Crystal record: GaAlNP (Cm)

The starting structure is that of GaN (P6_3mc), with 1/2 of the Ga replaced by Al and 1/2 of the N replaced by P in one ordered arrangement.

How was it computed?
PBEsol: plane-wave DFT (Quantum ESPRESSO), gave the structure
HSE06@PBE: hybrid DFT (GPAW), at the PBEsol geometry
PET-OMAD-S: machine-learned potential, relaxed for itself
PBE+D3: plane-wave DFT (GPAW), at the PBEsol geometry

Computing times, on virtual CPUs of a shared server
Method | k-points | One run
PBEsol (Quantum ESPRESSO) | 7×5×7 | 3.5 min on 8 CPUs
HSE06@PBE (GPAW) | 4×3×4 | not given
PET-OMAD-S | n/a | under 1 s on 1 CPU
One run is the wall time to compute the 8-atom cell from scratch, at fixed geometry with those k-points, plus any analysis of its bands, orbitals and charges, which differs between methods.

The formation energy's elemental references include orthorhombic P.

What does the calculation predict?
Property | Method and value
Band gap (eV) | PBEsol gives 0.09, HSE06@PBE gives 0.91, PBE+D3 gives 0.17
Formation energy (eV/atom) | PBEsol gives −0.560, PET-OMAD-S gives −0.558
Volume per atom (Å³) | PBEsol gives 14.97, PET-OMAD-S gives 14.96
Bulk modulus (GPa) | PET-OMAD-S gives 114
Shear modulus (GPa) | PET-OMAD-S gives 59
Highest TO phonon at Γ (cm⁻¹) | PET-OMAD-S gives 571

What is known of its stability?
At 0 K, PBEsol in the program VASP finds no imaginary vibration at the zone centre.

Where are the atoms?
Monoclinic, Cm (No. 8), with a = 12.810 Å, b = 3.485 Å, c = 6.041 Å, β = 117.4°
N 2a (0.5472, 0, 0.218), 2a (0.8253, 0, 0.154)
Al 2a (0.2771, 0, 0.989), 2a (0.9978, 0, 0.305)
P 2a (0.0755, 0, 0.746), 2a (0.2994, 0, 0.625)
Ga 2a (0.7290, 0, 0.358), 2a (0.4987, 0, 0.856)